Relaxed structures: Cu2Al2Se3Te

In Cu2Al2Se3Te, one Se atom in 12 (site 2 of 2) was replaced by P, Br or Bi. All runs used one cell of 32 atoms, in which the atoms and the lattice relaxed.

Cu2Al2Se3Te (C2), relaxed in r2SCAN:
{"group": "C2", "cell": {"a": 12.584, "b": 5.708, "c": 5.714, "beta": 116.35}, "sites": [["Al", "4c", 0.1294, 0.5238, 0.3908], ["Cu", "4c", 0.131, 0.9992, 0.8682], ["Se", "2b", 0, 0.763, 0.5], ["Se", "4c", 0.2499, 0.2641, 0.7459], ["Te", "2a", 0, 0.2555, 0]]}

Cu2Al2Se3Te (C2), relaxed in PBEsol:
{"group": "C2", "cell": {"a": 12.538, "b": 5.672, "c": 5.666, "beta": 116.28}, "sites": [["Al", "4c", 0.1294, 0.5241, 0.3908], ["Cu", "4c", 0.1313, 0.9986, 0.8679], ["Se", "2b", 0, 0.7682, 0.5], ["Se", "4c", 0.2498, 0.2639, 0.7515], ["Te", "2a", 0, 0.2513, 0]]}

P substituting for Se (site 2 of 2) in Cu2Al2Se3Te (C2), 1 in 12, relaxed in r2SCAN:
32
Lattice="-2.5587 5.6762 5.1046 -2.5271 -5.6712 5.1146 12.589 -0.0351 0.0234" pbc="T T T"
Cu 10.607 -0.018 0.706
Se 2.506 -1.367 1.301
Al 6.953 0.049 2.109
Se 11.313 -1.384 2.576
Se 5.021 1.473 2.552
Al 3.117 0.126 3.119
Al 9.388 2.931 3.108
Al 9.319 -2.661 3.166
Se 1.267 -4.185 3.816
Se 1.243 1.493 3.821
P 7.538 -1.353 3.859
Cu 5.863 -2.726 4.445
Cu -0.569 0.002 4.423
Cu 5.719 2.791 4.461
Te -2.522 -4.221 5.095
Te 3.75 -1.406 5.126
Te 10.009 1.385 5.118
Te 3.749 4.276 5.12
Cu 8.02 -0.157 5.689
Cu 1.762 -2.857 5.8
Cu 1.776 2.814 5.797
Se 6.248 -4.2 6.404
Se -0.036 -1.331 6.408
Se 6.283 1.463 6.426
Al -1.908 -2.706 7.106
Al 4.403 0.133 7.127
Al -1.941 2.963 7.104
Se -3.809 -1.337 7.67
Se 2.507 1.515 7.699
Al 0.598 0.135 8.239
Se 5.003 -1.364 8.942
Cu -3.097 -0.004 9.56

P substituting for Se (site 2 of 2) in Cu2Al2Se3Te (C2), 1 in 12, relaxed in PBEsol:
32
Lattice="-2.526 5.6406 5.0483 -2.5028 -5.6354 5.054 12.556 -0.0256 0.0769" pbc="T T T"
Cu 10.577 -0.015 0.744
Se 2.526 -1.352 1.273
Al 6.945 0.045 2.131
Se 5.027 1.499 2.548
Se 11.287 -1.34 2.6
Al 3.127 0.134 3.103
Al 9.38 2.921 3.114
Al 9.293 -2.628 3.183
Se 1.262 -4.157 3.812
Se 1.242 1.485 3.819
P 7.506 -1.34 3.903
Cu 5.841 -2.735 4.418
Cu -0.546 -0.002 4.375
Cu 5.731 2.777 4.441
Te 10.057 -4.244 5.108
Te 3.764 -1.416 5.094
Te 10.011 1.372 5.117
Te 3.768 4.235 5.09
Cu 8.034 -0.131 5.696
Cu 1.796 2.8 5.748
Cu 1.777 -2.836 5.751
Se 6.268 -4.172 6.337
Se 0.002 -1.324 6.314
Se 6.316 1.465 6.365
Al -1.875 -2.689 7.027
Al -1.898 2.954 7.03
Al 4.429 0.141 7.076
Se -3.766 -1.296 7.581
Se 2.53 1.533 7.632
Al 0.628 0.136 8.158
Se 5.014 -1.349 8.907
Cu -3.041 -0.007 9.457

P substituting for Se (site 2 of 2) in Cu2Al2Se3Te (C2), 1 in 12, relaxed in HSE06:
32
Lattice="-2.5841 5.7056 5.1557 -2.5205 -5.6929 5.1733 12.567 -0.0708 -0.0105" pbc="T T T"
Cu 10.597 -0.055 0.678
Se 2.478 -1.395 1.326
Al 6.916 0.036 2.085
Se 11.291 -1.446 2.565
Se 4.993 1.447 2.552
Al 3.09 0.108 3.133
Al 9.343 2.908 3.115
Al 9.311 -2.715 3.174
Se 1.279 -4.207 3.827
P 7.542 -1.354 3.84
Se 1.237 1.499 3.823
Cu 5.855 -2.745 4.516
Cu -0.577 -0.006 4.467
Cu 5.681 2.776 4.487
Te 9.958 1.353 5.123
Te 3.715 4.304 5.146
Te -2.512 -4.205 5.153
Te 3.735 -1.39 5.158
Cu 7.977 -0.21 5.737
Cu 1.747 -2.875 5.848
Cu 1.748 2.812 5.844
Se 6.229 -4.238 6.469
Se -0.048 -1.323 6.497
Se 6.245 1.451 6.493
Al -1.909 -2.715 7.179
Al 4.377 0.113 7.182
Al -1.983 2.952 7.173
Se -3.818 -1.362 7.766
Se 2.504 1.514 7.771
Al 0.585 0.143 8.325
Se 4.983 -1.388 8.986
Cu -3.117 -0.004 9.671

Br substituting for Se (site 2 of 2) in Cu2Al2Se3Te (C2), 1 in 12, relaxed in r2SCAN:
32
Lattice="-2.5916 5.7668 5.0574 -2.4898 -5.7835 5.1266 12.6783 -0.112 0.0731" pbc="T T T"
Cu 10.683 -0.145 0.752
Se 2.573 -1.422 1.324
Al 6.885 0.307 2.168
Se -1.244 -1.448 2.534
Se 4.883 1.676 2.497
Al 3.121 0.168 3.084
Al 9.44 2.927 3.119
Al 9.67 -3.082 3.198
Se 1.322 -4.28 3.809
Se 1.229 1.499 3.816
Br 7.803 -1.725 3.895
Cu -0.585 -0.025 4.394
Cu 5.613 -3.162 4.546
Cu 5.685 2.889 4.452
Te 3.838 -1.424 5.046
Te 10.104 1.347 5.096
Te -2.417 -4.438 5.167
Te 3.762 4.423 5.185
Cu 1.772 -2.803 5.693
Cu 1.824 2.864 5.76
Cu 8.204 0.056 6.143
Se 6.411 -4.343 6.428
Se -0.052 -1.344 6.375
Se 6.279 1.421 6.365
Al -1.891 2.967 7.045
Al -1.837 -2.796 7.106
Al 4.437 0.026 7.122
Se 2.52 1.419 7.604
Se -3.764 -1.433 7.67
Al 0.607 0.075 8.237
Se 5.078 -1.466 8.927
Cu -3 -0.088 9.542

Br substituting for Se (site 2 of 2) in Cu2Al2Se3Te (C2), 1 in 12, relaxed in PBEsol:
32
Lattice="-2.5685 5.7189 5.015 -2.4792 -5.7419 5.0849 12.621 -0.0978 0.0861" pbc="T T T"
Cu 10.633 -0.141 0.764
Se 2.572 -1.412 1.287
Al 6.876 0.307 2.154
Se 4.883 1.675 2.5
Se 11.374 -1.504 2.608
Al 3.11 0.16 3.066
Al 9.407 2.919 3.11
Al 9.619 -3.051 3.184
Se 1.295 -4.249 3.819
Se 1.218 1.486 3.819
Br 7.715 -1.636 3.883
Cu -0.569 -0.029 4.366
Cu 5.681 2.862 4.43
Cu 5.644 -3.098 4.505
Te 3.82 -1.439 5.019
Te -2.411 -4.429 5.134
Te 10.064 1.325 5.071
Te 3.761 4.368 5.155
Cu 1.77 -2.795 5.668
Cu 1.822 2.839 5.721
Cu 8.143 0.012 6.009
Se -0.022 -1.337 6.308
Se 6.268 1.411 6.29
Se 6.402 -4.307 6.364
Al -1.878 2.943 6.994
Al -1.821 -2.77 7.056
Al 4.422 0.033 7.076
Se -3.747 -1.39 7.588
Se 2.519 1.447 7.553
Al 0.615 0.083 8.182
Se 5.046 -1.452 8.897
Cu -2.982 -0.1 9.455

Br substituting for Se (site 2 of 2) in Cu2Al2Se3Te (C2), 1 in 12, relaxed in HSE06:
32
Lattice="-2.6067 5.8022 5.1026 -2.5007 -5.8152 5.17 12.6918 -0.1173 0.0481" pbc="T T T"
Cu 10.69 -0.146 0.739
Se 2.565 -1.426 1.356
Al 6.888 0.292 2.157
Se 4.885 1.658 2.503
Se -1.249 -1.484 2.557
Al 3.117 0.169 3.105
Al 9.443 2.942 3.126
Al 9.677 -3.112 3.216
Se 1.232 1.511 3.822
Br 7.822 -1.736 3.888
Cu -0.602 -0.026 4.425
Cu 5.677 2.903 4.472
Cu 5.597 -3.17 4.57
Te 3.822 -1.403 5.081
Te 10.102 1.38 5.115
Te -2.42 -4.448 5.214
Te 3.752 4.474 5.203
Cu 1.757 -2.824 5.734
Cu 1.821 2.881 5.802
Cu 8.21 0.052 6.18
Se -0.082 -1.35 6.444
Se 6.265 1.428 6.432
Se 6.391 -4.353 6.484
Al -1.907 2.984 7.099
Al -1.853 -2.817 7.162
Al 4.427 0.024 7.166
Se -3.779 -1.461 7.739
Se 2.509 1.409 7.662
Al 0.59 0.074 8.291
Se -1.274 1.501 8.91
Se 5.079 -1.47 8.961
Cu -3.013 -0.09 9.626

Bi substituting for Se (site 2 of 2) in Cu2Al2Se3Te (C2), 1 in 12, relaxed in r2SCAN:
32
Lattice="-2.5864 5.7263 5.1302 -2.5271 -5.7227 5.1558 12.7248 -0.0654 0.057" pbc="T T T"
Cu 10.754 -0.06 0.71
Se 2.623 -1.399 1.339
Al 6.926 0.15 1.998
Se -1.186 -1.381 2.512
Se 5.014 1.558 2.527
Al 3.166 0.14 3.135
Al 9.629 -2.793 3.197
Al 9.485 2.927 3.171
Se 1.317 -4.231 3.819
Se 1.274 1.494 3.825
Bi 7.553 -1.378 4.086
Cu -0.561 -0.003 4.403
Cu 5.778 2.819 4.474
Cu 5.585 -3.05 4.596
Te -2.462 -4.315 5.142
Te 3.792 4.324 5.094
Te 3.735 -1.391 5.181
Te 10.168 1.375 5.174
Cu 1.72 -2.849 5.801
Cu 1.844 2.827 5.796
Cu 8.222 0.053 6.168
Se -0.079 -1.336 6.411
Se 6.38 -4.284 6.49
Se 6.324 1.486 6.474
Al -1.893 -2.761 7.147
Al -1.864 2.982 7.119
Al 4.467 0.102 7.199
Se 2.521 1.47 7.702
Se -3.786 -1.404 7.826
Al 0.591 0.104 8.242
Se 5.092 -1.402 9.007
Cu -3.028 -0.03 9.686

Bi substituting for Se (site 2 of 2) in Cu2Al2Se3Te (C2), 1 in 12, relaxed in PBEsol:
32
Lattice="-2.5653 5.6826 5.0812 -2.5081 -5.6818 5.1087 12.6875 -0.0628 0.0876" pbc="T T T"
Cu 10.723 -0.06 0.723
Se 2.645 -1.394 1.313
Al 6.911 0.149 2.002
Se -1.174 -1.339 2.477
Se 5.009 1.578 2.515
Al 3.171 0.141 3.12
Al 9.61 -2.758 3.195
Al 9.461 2.904 3.167
Se 1.308 -4.199 3.821
Se 1.266 1.481 3.821
Bi 7.521 -1.371 4.104
Cu -0.547 -0.005 4.356
Cu 5.782 2.793 4.443
Cu 5.566 -3.044 4.575
Te -2.442 -4.306 5.086
Te 3.801 4.268 5.057
Te 3.733 -1.406 5.156
Te 10.145 1.337 5.156
Cu 1.857 2.8 5.748
Cu 1.714 -2.827 5.763
Cu 8.21 0.058 6.167
Se -0.061 -1.323 6.325
Se 6.394 -4.263 6.426
Se 6.334 1.483 6.407
Al -1.874 -2.741 7.081
Al -1.837 2.959 7.051
Al 4.474 0.106 7.154
Se 2.532 1.486 7.64
Se -3.757 -1.371 7.769
Al 0.61 0.104 8.173
Se 5.083 -1.394 8.975
Cu -2.983 -0.035 9.61

Bi substituting for Se (site 2 of 2) in Cu2Al2Se3Te (C2), 1 in 12, relaxed in HSE06:
32
Lattice="-2.604 5.7674 5.1812 -2.5267 -5.745 5.1949 12.7161 -0.0858 0.0319" pbc="T T T"
Cu 10.751 -0.09 0.697
Se 2.603 -1.409 1.363
Al 6.906 0.134 1.99
Se -1.197 -1.415 2.537
Se 5.002 1.544 2.526
Al 3.153 0.139 3.144
Al 9.598 -2.826 3.209
Al 9.468 2.928 3.179
Se 1.276 1.507 3.828
Bi 7.562 -1.352 4.108
Cu -0.573 -0.006 4.434
Cu 5.757 2.825 4.496
Cu 5.559 -3.089 4.623
Te 3.774 4.371 5.126
Te -2.463 -4.305 5.184
Te 3.742 -1.367 5.198
Te 10.143 1.385 5.188
Cu 1.722 -2.853 5.829
Cu 1.826 2.847 5.84
Cu 8.209 0.056 6.24
Se 6.362 -4.305 6.543
Se -0.092 -1.331 6.482
Se 6.293 1.499 6.544
Al -1.897 -2.77 7.199
Al 4.454 0.097 7.239
Al -1.893 2.997 7.176
Se 2.512 1.463 7.757
Se -3.787 -1.425 7.901
Al 0.575 0.114 8.306
Se 5.087 -1.409 9.038
Se -1.274 1.518 8.996
Cu -3.048 -0.013 9.769
